Relaxed structures: Mg5In

In Mg5In, every In atom was replaced by Zn, Ga or Ag. Each began in the structure of Mg5In, and the atoms and the lattice relaxed within its symmetry.

Mg5In (R32), relaxed in LDA (GPAW):
{"group": "R32", "cell": {"a": 5.4, "c": 15.2}, "sites": [["In", "3b", 0, 0, 0.5], ["Mg", "6c", 0, 0, 0.1671], ["Mg", "9d", 0, 0.666, 0]]}

Mg5In (R32), relaxed in LAK (VASP):
{"group": "R32", "cell": {"a": 5.507, "c": 15.481}, "sites": [["In", "3b", 0, 0, 0.5], ["Mg", "6c", 0, 0, 0.1676], ["Mg", "9d", 0, 0.6679, 0]]}

Mg5In (R32), relaxed in MS0 (VASP):
{"group": "R32", "cell": {"a": 5.484, "c": 15.572}, "sites": [["In", "3b", 0, 0, 0.5], ["Mg", "6c", 0, 0, 0.1683], ["Mg", "9d", 0, 0.6673, 0]]}

Mg5Zn (R32), relaxed in LDA (GPAW):
{"group": "R32", "cell": {"a": 5.253, "c": 14.846}, "sites": [["Mg", "6c", 0, 0, 0.1658], ["Mg", "9d", 0, 0.6584, 0], ["Zn", "3b", 0, 0, 0.5]]}

Mg5Zn (R32), relaxed in LAK (VASP):
{"group": "R32", "cell": {"a": 5.346, "c": 15.113}, "sites": [["Mg", "6c", 0, 0, 0.166], ["Mg", "9d", 0, 0.6598, 0], ["Zn", "3b", 0, 0, 0.5]]}

Mg5Zn (R32), relaxed in MS0 (VASP):
{"group": "R32", "cell": {"a": 5.338, "c": 15.154}, "sites": [["Mg", "6c", 0, 0, 0.1668], ["Mg", "9d", 0, 0.6601, 0], ["Zn", "3b", 0, 0, 0.5]]}

Mg5Ga (R32), relaxed in r2SCAN (our DFT code):
{"group": "R32", "cell": {"a": 5.393, "c": 15.094}, "sites": [["Ga", "3b", 0, 0, 0.5], ["Mg", "6c", 0, 0, 0.166], ["Mg", "9d", 0, 0.6604, 0]]}

Mg5Ga (R32), relaxed in PBEsol (our DFT code):
{"group": "R32", "cell": {"a": 5.394, "c": 15.068}, "sites": [["Ga", "3b", 0, 0, 0.5], ["Mg", "6c", 0, 0, 0.166], ["Mg", "9d", 0, 0.6608, 0]]}

Mg5Ga (R32), relaxed in LDA (GPAW):
{"group": "R32", "cell": {"a": 5.316, "c": 14.864}, "sites": [["Ga", "3b", 0, 0, 0.5], ["Mg", "6c", 0, 0, 0.1661], ["Mg", "9d", 0, 0.6609, 0]]}

Mg5Ga (R32), relaxed in LAK (VASP):
{"group": "R32", "cell": {"a": 5.385, "c": 15.097}, "sites": [["Ga", "3b", 0, 0, 0.5], ["Mg", "6c", 0, 0, 0.1664], ["Mg", "9d", 0, 0.6617, 0]]}

Mg5Ga (R32), relaxed in MS0 (VASP):
{"group": "R32", "cell": {"a": 5.391, "c": 15.238}, "sites": [["Ga", "3b", 0, 0, 0.5], ["Mg", "6c", 0, 0, 0.1673], ["Mg", "9d", 0, 0.6626, 0]]}

Mg5Ag (R32), relaxed in r2SCAN (our DFT code):
{"group": "R32", "cell": {"a": 5.369, "c": 14.91}, "sites": [["Ag", "3b", 0, 0, 0.5], ["Mg", "6c", 0, 0, 0.1647], ["Mg", "9d", 0, 0.6574, 0]]}

Mg5Ag (R32), relaxed in LDA (GPAW):
{"group": "R32", "cell": {"a": 5.268, "c": 14.587}, "sites": [["Ag", "3b", 0, 0, 0.5], ["Mg", "6c", 0, 0, 0.1644], ["Mg", "9d", 0, 0.6563, 0]]}

Mg5Ag (R32), relaxed in LAK (VASP):
{"group": "R32", "cell": {"a": 5.394, "c": 15.001}, "sites": [["Ag", "3b", 0, 0, 0.5], ["Mg", "6c", 0, 0, 0.1654], ["Mg", "9d", 0, 0.6609, 0]]}

Mg5Ag (R32), relaxed in MS0 (VASP):
{"group": "R32", "cell": {"a": 5.359, "c": 14.889}, "sites": [["Ag", "3b", 0, 0, 0.5], ["Mg", "6c", 0, 0, 0.1653], ["Mg", "9d", 0, 0.6581, 0]]}

Mg5Ag (R32), held on the lattice of Mg5In, relaxed in r2SCAN (our DFT code):
{"group": "R32", "cell": {"a": 5.501, "c": 15.442}, "sites": [["Ag", "3b", 0, 0, 0.5], ["Mg", "6c", 0, 0, 0.1652], ["Mg", "9d", 0, 0.6577, 0]]}

Mg5Ag (R32), held on the lattice of Mg5In, relaxed in PBEsol (our DFT code):
{"group": "R32", "cell": {"a": 5.492, "c": 15.424}, "sites": [["Ag", "3b", 0, 0, 0.5], ["Mg", "6c", 0, 0, 0.1652], ["Mg", "9d", 0, 0.657, 0]]}

Mg5Ag (R32), held on the lattice of Mg5In, relaxed in LDA (GPAW):
{"group": "R32", "cell": {"a": 5.4, "c": 15.201}, "sites": [["Ag", "3b", 0, 0, 0.5], ["Mg", "6c", 0, 0, 0.1651], ["Mg", "9d", 0, 0.6565, 0]]}

Mg5Ag (R32), held on the lattice of Mg5In, relaxed in LAK (VASP):
{"group": "R32", "cell": {"a": 5.507, "c": 15.478}, "sites": [["Ag", "3b", 0, 0, 0.5], ["Mg", "6c", 0, 0, 0.1658], ["Mg", "9d", 0, 0.6613, 0]]}

Mg5Ag (R32), held on the lattice of Mg5In, relaxed in MS0 (VASP):
{"group": "R32", "cell": {"a": 5.484, "c": 15.572}, "sites": [["Ag", "3b", 0, 0, 0.5], ["Mg", "6c", 0, 0, 0.1663], ["Mg", "9d", 0, 0.6585, 0]]}
